Relaxed structures: CaMg2CdSe4

In CaMg2CdSe4, a fraction x of the Se atoms was replaced by Te. Every composition used one cell of 8 atoms with 4 of these sites, and the atoms and the lattice relaxed.

CaMg2CdSe4 (I4/mmm), relaxed in PBEsol (VASP):
{"group": "I4/mmm", "cell": {"a": 5.648, "c": 11.178}, "sites": [["Ca", "2a", 0, 0, 0], ["Cd", "2b", 0, 0, 0.5], ["Mg", "4d", 0, 0.5, 0.25], ["Se", "4c", 0, 0.5, 0], ["Se", "4e", 0, 0, 0.2565]]}

CaMg2CdSe4 (I4/mmm), relaxed in LDA (GPAW):
{"group": "I4/mmm", "cell": {"a": 5.584, "c": 11.04}, "sites": [["Ca", "2a", 0, 0, 0], ["Cd", "2b", 0, 0, 0.5], ["Mg", "4d", 0, 0.5, 0.25], ["Se", "4c", 0, 0.5, 0], ["Se", "4e", 0, 0, 0.2568]]}

CaMg2CdSe4 (I4/mmm), relaxed in r2SCAN (GPAW):
{"group": "I4/mmm", "cell": {"a": 5.691, "c": 11.252}, "sites": [["Ca", "2a", 0, 0, 0], ["Cd", "2b", 0, 0, 0.5], ["Mg", "4d", 0, 0.5, 0.25], ["Se", "4c", 0, 0.5, 0], ["Se", "4e", 0, 0, 0.2565]]}

CaMg2CdSe4 (I4/mmm), relaxed in rMS-RPBEl (VASP):
{"group": "I4/mmm", "cell": {"a": 5.749, "c": 11.354}, "sites": [["Ca", "2a", 0, 0, 0], ["Cd", "2b", 0, 0, 0.5], ["Mg", "4d", 0, 0.5, 0.25], ["Se", "4c", 0, 0.5, 0], ["Se", "4e", 0, 0, 0.2575]]}

CaMg2CdSe4 (I4/mmm), relaxed in r2SCANh (VASP):
{"group": "I4/mmm", "cell": {"a": 5.681, "c": 11.235}, "sites": [["Ca", "2a", 0, 0, 0], ["Cd", "2b", 0, 0, 0.5], ["Mg", "4d", 0, 0.5, 0.25], ["Se", "4c", 0, 0.5, 0], ["Se", "4e", 0, 0, 0.2563]]}

CaMg2CdSe4 (I4/mmm), relaxed in HSE06 (VASP):
{"group": "I4/mmm", "cell": {"a": 5.684, "c": 11.241}, "sites": [["Ca", "2a", 0, 0, 0], ["Cd", "2b", 0, 0, 0.5], ["Mg", "4d", 0, 0.5, 0.25], ["Se", "4c", 0, 0.5, 0], ["Se", "4e", 0, 0, 0.2565]]}

CaMg2CdTeSe3 (Immm), unstable to distortion according to a learned potential, relaxed in r2SCAN (GPAW):
{"group": "Immm", "cell": {"a": 5.765, "b": 5.935, "c": 11.396}, "sites": [["Ca", "2a", 0, 0, 0], ["Cd", "2c", 0, 0, 0.5], ["Mg", "4j", 0, 0.5, 0.2624], ["Se", "2b", 0, 0.5, 0.5], ["Se", "4i", 0, 0, 0.2561], ["Te", "2d", 0, 0.5, 0]]}

CaMg2CdTeSe3 (Immm), unstable to distortion according to a learned potential, relaxed in rMS-RPBEl (VASP):
{"group": "Immm", "cell": {"a": 5.802, "b": 6.002, "c": 11.503}, "sites": [["Ca", "2a", 0, 0, 0], ["Cd", "2c", 0, 0, 0.5], ["Mg", "4j", 0, 0.5, 0.2625], ["Se", "2b", 0, 0.5, 0.5], ["Se", "4i", 0, 0, 0.2571], ["Te", "2d", 0, 0.5, 0]]}

CaMg2CdTeSe3 (Immm), unstable to distortion according to a learned potential, relaxed in r2SCANh (VASP):
{"group": "Immm", "cell": {"a": 5.76, "b": 5.927, "c": 11.371}, "sites": [["Ca", "2a", 0, 0, 0], ["Cd", "2c", 0, 0, 0.5], ["Mg", "4j", 0, 0.5, 0.2625], ["Se", "2b", 0, 0.5, 0.5], ["Se", "4i", 0, 0, 0.256], ["Te", "2d", 0, 0.5, 0]]}

CaMg2CdTeSe3 (Immm), unstable to distortion according to a learned potential, relaxed in HSE06 (VASP):
{"group": "Immm", "cell": {"a": 5.763, "b": 5.926, "c": 11.374}, "sites": [["Ca", "2a", 0, 0, 0], ["Cd", "2c", 0, 0, 0.5], ["Mg", "4j", 0, 0.5, 0.2625], ["Se", "2b", 0, 0.5, 0.5], ["Se", "4i", 0, 0, 0.2562], ["Te", "2d", 0, 0.5, 0]]}

CaMg2CdTe2Se2 (I4/mmm), unstable to distortion according to a learned potential, relaxed in LDA (GPAW):
{"group": "I4/mmm", "cell": {"a": 5.777, "c": 11.559}, "sites": [["Ca", "2a", 0, 0, 0], ["Cd", "2b", 0, 0, 0.5], ["Mg", "4d", 0, 0.5, 0.25], ["Se", "4c", 0, 0.5, 0], ["Te", "4e", 0, 0, 0.2594]]}

CaMg2CdTe2Se2 (I4/mmm), unstable to distortion according to a learned potential, relaxed in r2SCAN (GPAW):
{"group": "I4/mmm", "cell": {"a": 5.891, "c": 11.823}, "sites": [["Ca", "2a", 0, 0, 0], ["Cd", "2b", 0, 0, 0.5], ["Mg", "4d", 0, 0.5, 0.25], ["Se", "4c", 0, 0.5, 0], ["Te", "4e", 0, 0, 0.259]]}

CaMg2CdTe2Se2 (I4/mmm), unstable to distortion according to a learned potential, relaxed in rMS-RPBEl (VASP):
{"group": "I4/mmm", "cell": {"a": 5.948, "c": 11.907}, "sites": [["Ca", "2a", 0, 0, 0], ["Cd", "2b", 0, 0, 0.5], ["Mg", "4d", 0, 0.5, 0.25], ["Se", "4c", 0, 0.5, 0], ["Te", "4e", 0, 0, 0.2606]]}

CaMg2CdTe2Se2 (I4/mmm), unstable to distortion according to a learned potential, relaxed in r2SCANh (VASP):
{"group": "I4/mmm", "cell": {"a": 5.879, "c": 11.821}, "sites": [["Ca", "2a", 0, 0, 0], ["Cd", "2b", 0, 0, 0.5], ["Mg", "4d", 0, 0.5, 0.25], ["Se", "4c", 0, 0.5, 0], ["Te", "4e", 0, 0, 0.2588]]}

CaMg2CdTe2Se2 (I4/mmm), unstable to distortion according to a learned potential, relaxed in HSE06 (VASP):
{"group": "I4/mmm", "cell": {"a": 5.879, "c": 11.819}, "sites": [["Ca", "2a", 0, 0, 0], ["Cd", "2b", 0, 0, 0.5], ["Mg", "4d", 0, 0.5, 0.25], ["Se", "4c", 0, 0.5, 0], ["Te", "4e", 0, 0, 0.2589]]}

CaMg2CdTe3Se (Immm), unstable to distortion according to a learned potential, relaxed in r2SCAN (GPAW):
{"group": "Immm", "cell": {"a": 5.929, "b": 6.097, "c": 12.012}, "sites": [["Ca", "2a", 0, 0, 0], ["Cd", "2c", 0, 0, 0.5], ["Mg", "4j", 0, 0.5, 0.2703], ["Se", "2b", 0, 0.5, 0.5], ["Te", "2d", 0, 0.5, 0], ["Te", "4i", 0, 0, 0.2583]]}

CaMg2CdTe3Se (Immm), unstable to distortion according to a learned potential, relaxed in rMS-RPBEl (VASP):
{"group": "Immm", "cell": {"a": 5.97, "b": 6.164, "c": 12.094}, "sites": [["Ca", "2a", 0, 0, 0], ["Cd", "2c", 0, 0, 0.5], ["Mg", "4j", 0, 0.5, 0.2703], ["Se", "2b", 0, 0.5, 0.5], ["Te", "2d", 0, 0.5, 0], ["Te", "4i", 0, 0, 0.26]]}

CaMg2CdTe3Se (Immm), unstable to distortion according to a learned potential, relaxed in r2SCANh (VASP):
{"group": "Immm", "cell": {"a": 5.919, "b": 6.087, "c": 12.009}, "sites": [["Ca", "2a", 0, 0, 0], ["Cd", "2c", 0, 0, 0.5], ["Mg", "4j", 0, 0.5, 0.2713], ["Se", "2b", 0, 0.5, 0.5], ["Te", "2d", 0, 0.5, 0], ["Te", "4i", 0, 0, 0.2582]]}

CaMg2CdTe3Se (Immm), unstable to distortion according to a learned potential, relaxed in HSE06 (VASP):
{"group": "Immm", "cell": {"a": 5.919, "b": 6.083, "c": 12.001}, "sites": [["Ca", "2a", 0, 0, 0], ["Cd", "2c", 0, 0, 0.5], ["Mg", "4j", 0, 0.5, 0.2707], ["Se", "2b", 0, 0.5, 0.5], ["Te", "2d", 0, 0.5, 0], ["Te", "4i", 0, 0, 0.2584]]}

CaMg2CdTe4 (I4/mmm), relaxed in r2SCAN (GPAW):
{"group": "I4/mmm", "cell": {"a": 6.139, "c": 12.122}, "sites": [["Ca", "2a", 0, 0, 0], ["Cd", "2b", 0, 0, 0.5], ["Mg", "4d", 0, 0.5, 0.25], ["Te", "4c", 0, 0.5, 0], ["Te", "4e", 0, 0, 0.2584]]}

CaMg2CdTe4 (I4/mmm), relaxed in rMS-RPBEl (VASP):
{"group": "I4/mmm", "cell": {"a": 6.184, "c": 12.213}, "sites": [["Ca", "2a", 0, 0, 0], ["Cd", "2b", 0, 0, 0.5], ["Mg", "4d", 0, 0.5, 0.25], ["Te", "4c", 0, 0.5, 0], ["Te", "4e", 0, 0, 0.2601]]}

CaMg2CdTe4 (I4/mmm), relaxed in r2SCANh (VASP):
{"group": "I4/mmm", "cell": {"a": 6.132, "c": 12.106}, "sites": [["Ca", "2a", 0, 0, 0], ["Cd", "2b", 0, 0, 0.5], ["Mg", "4d", 0, 0.5, 0.25], ["Te", "4c", 0, 0.5, 0], ["Te", "4e", 0, 0, 0.2583]]}

CaMg2CdTe4 (I4/mmm), relaxed in HSE06 (VASP):
{"group": "I4/mmm", "cell": {"a": 6.126, "c": 12.102}, "sites": [["Ca", "2a", 0, 0, 0], ["Cd", "2b", 0, 0, 0.5], ["Mg", "4d", 0, 0.5, 0.25], ["Te", "4c", 0, 0.5, 0], ["Te", "4e", 0, 0, 0.2585]]}

CaMg2CdTe4 (I4/mmm), relaxed in LDA (SIESTA):
{"group": "I4/mmm", "cell": {"a": 6.013, "c": 11.927}, "sites": [["Ca", "2a", 0, 0, 0], ["Cd", "2b", 0, 0, 0.5], ["Mg", "4d", 0, 0.5, 0.25], ["Te", "4c", 0, 0.5, 0], ["Te", "4e", 0, 0, 0.2587]]}
